Relaxed structures: BiVO4

In BiVO4, one Bi atom in 8 was replaced by Ag or In. All runs used one cell of 48 atoms, in which the atoms and the lattice relaxed.

BiVO4 (I41/amd), relaxed in r2SCAN+SOC (our DFT code):
{"group": "I4_1/amd", "origin": 2, "cell": {"a": 7.308, "c": 6.445}, "sites": [["Bi", "4b", 0, 0.25, 0.375], ["O", "16h", 0, 0.069, 0.7061], ["V", "4a", 0, 0.25, 0.875]]}

BiVO4 (I41/amd), relaxed in WC (SIESTA):
{"group": "I4_1/amd", "origin": 2, "cell": {"a": 7.368, "c": 6.449}, "sites": [["Bi", "4b", 0, 0.25, 0.375], ["O", "16h", 0, 0.0696, 0.7053], ["V", "4a", 0, 0.25, 0.875]]}

Ag substituting for Bi in BiVO4 (I41/amd), 1 in 8, relaxed in HSE06 (our DFT code):
{"group": "I-42m", "cell": {"a": 10.163, "c": 12.976}, "sites": [["Ag", "2b", 0, 0, 0.5], ["Bi", "2a", 0, 0, 0], ["Bi", "4d", 0, 0.5, 0.25], ["Bi", "8i", 0.2443, 0.2443, 0.3714], ["O", "8i", 0.0911, 0.0911, 0.8492], ["O", "8i", 0.0949, 0.0949, 0.311], ["O", "8i", 0.1409, 0.1409, 0.5225], ["O", "8i", 0.1758, 0.1758, 0.0442], ["O", "16j", 0.0902, 0.409, 0.9156], ["O", "16j", 0.1418, 0.3231, 0.7023], ["V", "4c", 0, 0.5, 0], ["V", "4e", 0, 0, 0.2367], ["V", "8i", 0.2298, 0.2298, 0.6192]]}

Ag substituting for Bi in BiVO4 (I41/amd), 1 in 8, relaxed in PBEsol (our DFT code):
{"group": "I-42m", "cell": {"a": 10.163, "c": 12.933}, "sites": [["Ag", "2b", 0, 0, 0.5], ["Bi", "2a", 0, 0, 0], ["Bi", "4d", 0, 0.5, 0.25], ["Bi", "8i", 0.2456, 0.2456, 0.3702], ["O", "8i", 0.0917, 0.0917, 0.8479], ["O", "8i", 0.0956, 0.0956, 0.3138], ["O", "8i", 0.1424, 0.1424, 0.5231], ["O", "8i", 0.1726, 0.1726, 0.0433], ["O", "16j", 0.0908, 0.4084, 0.9146], ["O", "16j", 0.1425, 0.3248, 0.7037], ["V", "4c", 0, 0.5, 0], ["V", "4e", 0, 0, 0.2386], ["V", "8i", 0.2314, 0.2314, 0.6187]]}

Ag substituting for Bi in BiVO4 (I41/amd), 1 in 8, relaxed in r2SCAN (our DFT code):
{"group": "I-42m", "cell": {"a": 10.166, "c": 13.008}, "sites": [["Ag", "2b", 0, 0, 0.5], ["Bi", "2a", 0, 0, 0], ["Bi", "4d", 0, 0.5, 0.25], ["Bi", "8i", 0.2451, 0.2451, 0.371], ["O", "8i", 0.0916, 0.0916, 0.8476], ["O", "8i", 0.0953, 0.0953, 0.3137], ["O", "8i", 0.1431, 0.1431, 0.5234], ["O", "8i", 0.1723, 0.1723, 0.0441], ["O", "16j", 0.0907, 0.4083, 0.9152], ["O", "16j", 0.1426, 0.3251, 0.7033], ["V", "4c", 0, 0.5, 0], ["V", "4e", 0, 0, 0.2385], ["V", "8i", 0.232, 0.232, 0.6192]]}

Ag substituting for Bi in BiVO4 (I41/amd), 1 in 8, relaxed in r2SCAN+SOC (our DFT code):
{"group": "I-42m", "cell": {"a": 10.17, "c": 13.017}, "sites": [["Ag", "2b", 0, 0, 0.5], ["Bi", "2a", 0, 0, 0], ["Bi", "4d", 0, 0.5, 0.25], ["Bi", "8i", 0.2444, 0.2444, 0.3712], ["O", "8i", 0.0915, 0.0915, 0.8476], ["O", "8i", 0.0953, 0.0953, 0.3136], ["O", "8i", 0.143, 0.143, 0.5232], ["O", "8i", 0.1725, 0.1725, 0.0444], ["O", "16j", 0.0908, 0.4084, 0.9153], ["O", "16j", 0.1424, 0.3248, 0.7031], ["V", "4c", 0, 0.5, 0], ["V", "4e", 0, 0, 0.2382], ["V", "8i", 0.2318, 0.2318, 0.6192]]}

Ag substituting for Bi in BiVO4 (I41/amd), 1 in 8, relaxed in WC (SIESTA):
{"group": "I-42m", "cell": {"a": 10.255, "c": 13.014}, "sites": [["Ag", "2b", 0, 0, 0.5], ["Bi", "2a", 0, 0, 0], ["Bi", "4d", 0, 0.5, 0.25], ["Bi", "8i", 0.2459, 0.2459, 0.37], ["O", "8i", 0.0915, 0.0915, 0.8465], ["O", "8i", 0.0945, 0.0945, 0.3157], ["O", "8i", 0.1438, 0.1438, 0.524], ["O", "8i", 0.1722, 0.1722, 0.0433], ["O", "16j", 0.0904, 0.4088, 0.9148], ["O", "16j", 0.1431, 0.3246, 0.7038], ["V", "4c", 0, 0.5, 0], ["V", "4e", 0, 0, 0.2398], ["V", "8i", 0.2321, 0.2321, 0.6188]]}

In substituting for Bi in BiVO4 (I41/amd), 1 in 8, relaxed in HSE06 (our DFT code):
{"group": "I-42m", "cell": {"a": 10.238, "c": 12.819}, "sites": [["Bi", "2a", 0, 0, 0], ["Bi", "4d", 0, 0.5, 0.25], ["Bi", "8i", 0.2488, 0.2488, 0.3725], ["In", "2b", 0, 0, 0.5], ["O", "8i", 0.09, 0.09, 0.838], ["O", "8i", 0.0908, 0.0908, 0.3309], ["O", "8i", 0.1471, 0.1471, 0.5385], ["O", "8i", 0.1676, 0.1676, 0.04], ["O", "16j", 0.0903, 0.4095, 0.9155], ["O", "16j", 0.1531, 0.3332, 0.7065], ["V", "4c", 0, 0.5, 0], ["V", "4e", 0, 0, 0.2486], ["V", "8i", 0.2402, 0.2402, 0.6218]]}

In substituting for Bi in BiVO4 (I41/amd), 1 in 8, relaxed in PBEsol (our DFT code):
{"group": "I-42m", "cell": {"a": 10.234, "c": 12.801}, "sites": [["Bi", "2a", 0, 0, 0], ["Bi", "4d", 0, 0.5, 0.25], ["Bi", "8i", 0.2487, 0.2487, 0.3724], ["In", "2b", 0, 0, 0.5], ["O", "8i", 0.0905, 0.0905, 0.8378], ["O", "8i", 0.0915, 0.0915, 0.333], ["O", "8i", 0.1474, 0.1474, 0.5377], ["O", "8i", 0.1658, 0.1658, 0.0392], ["O", "16j", 0.091, 0.4089, 0.9147], ["O", "16j", 0.1531, 0.3345, 0.7072], ["V", "4c", 0, 0.5, 0], ["V", "4e", 0, 0, 0.2495], ["V", "8i", 0.241, 0.241, 0.6216]]}

In substituting for Bi in BiVO4 (I41/amd), 1 in 8, relaxed in r2SCAN (our DFT code):
{"group": "I-42m", "cell": {"a": 10.232, "c": 12.871}, "sites": [["Bi", "2a", 0, 0, 0], ["Bi", "4d", 0, 0.5, 0.25], ["Bi", "8i", 0.2487, 0.2487, 0.3725], ["In", "2b", 0, 0, 0.5], ["O", "8i", 0.0905, 0.0905, 0.8374], ["O", "8i", 0.0912, 0.0912, 0.3328], ["O", "8i", 0.1472, 0.1472, 0.5382], ["O", "8i", 0.166, 0.166, 0.0395], ["O", "16j", 0.0909, 0.4089, 0.9151], ["O", "16j", 0.1531, 0.3344, 0.7067], ["V", "4c", 0, 0.5, 0], ["V", "4e", 0, 0, 0.2495], ["V", "8i", 0.2409, 0.2409, 0.6216]]}

In substituting for Bi in BiVO4 (I41/amd), 1 in 8, relaxed in r2SCAN+SOC (our DFT code):
{"group": "I-42m", "cell": {"a": 10.237, "c": 12.877}, "sites": [["Bi", "2a", 0, 0, 0], ["Bi", "4d", 0, 0.5, 0.25], ["Bi", "8i", 0.2489, 0.2489, 0.3724], ["In", "2b", 0, 0, 0.5], ["O", "8i", 0.0905, 0.0905, 0.8374], ["O", "8i", 0.0911, 0.0911, 0.3328], ["O", "8i", 0.1469, 0.1469, 0.5385], ["O", "8i", 0.1663, 0.1663, 0.0394], ["O", "16j", 0.0909, 0.4089, 0.9152], ["O", "16j", 0.1529, 0.3342, 0.7066], ["V", "4c", 0, 0.5, 0], ["V", "4e", 0, 0, 0.2495], ["V", "8i", 0.2407, 0.2407, 0.6215]]}

In substituting for Bi in BiVO4 (I41/amd), 1 in 8, relaxed in WC (SIESTA):
{"group": "I-42m", "cell": {"a": 10.324, "c": 12.885}, "sites": [["Bi", "2a", 0, 0, 0], ["Bi", "4d", 0, 0.5, 0.25], ["Bi", "8i", 0.2488, 0.2488, 0.3723], ["In", "2b", 0, 0, 0.5], ["O", "8i", 0.0903, 0.0903, 0.8371], ["O", "8i", 0.0906, 0.0906, 0.3339], ["O", "8i", 0.1478, 0.1478, 0.5378], ["O", "8i", 0.1661, 0.1661, 0.0393], ["O", "16j", 0.0906, 0.4092, 0.9149], ["O", "16j", 0.1534, 0.3341, 0.707], ["V", "4c", 0, 0.5, 0], ["V", "4e", 0, 0, 0.2499], ["V", "8i", 0.241, 0.241, 0.6215]]}
